Relaxed structures: YNiAl

In YNiAl, every Ni atom was replaced by Mg, Cu or Pd. Each began in the structure of YNiAl, and the atoms and the lattice relaxed within its symmetry.

YMgAl (P-62m), relaxed in PBEsol (VASP):
{"group": "P-62m", "cell": {"a": 7.179, "c": 4.6}, "sites": [["Al", "3g", 0, 0.2355, 0.5], ["Mg", "1a", 0, 0, 0], ["Mg", "2d", "1/3", "2/3", 0.5], ["Y", "3f", 0, 0.5679, 0]]}

YCuAl (P-62m), relaxed in PBEsol (VASP):
{"group": "P-62m", "cell": {"a": 6.985, "c": 3.951}, "sites": [["Al", "3g", 0, 0.2366, 0.5], ["Cu", "1a", 0, 0, 0], ["Cu", "2d", "1/3", "2/3", 0.5], ["Y", "3f", 0, 0.5846, 0]]}

YPdAl (P-62m), relaxed in PBEsol (VASP):
{"group": "P-62m", "cell": {"a": 7.067, "c": 4.027}, "sites": [["Al", "3g", 0, 0.2379, 0.5], ["Pd", "1a", 0, 0, 0], ["Pd", "2d", "1/3", "2/3", 0.5], ["Y", "3f", 0, 0.5831, 0]]}

YPdAl (P-62m), held on the lattice of YNiAl, relaxed in PBEsol (VASP):
{"group": "P-62m", "cell": {"a": 6.875, "c": 3.869}, "sites": [["Al", "3g", 0, 0.2393, 0.5], ["Pd", "1a", 0, 0, 0], ["Pd", "2d", "1/3", "2/3", 0.5], ["Y", "3f", 0, 0.5822, 0]]}
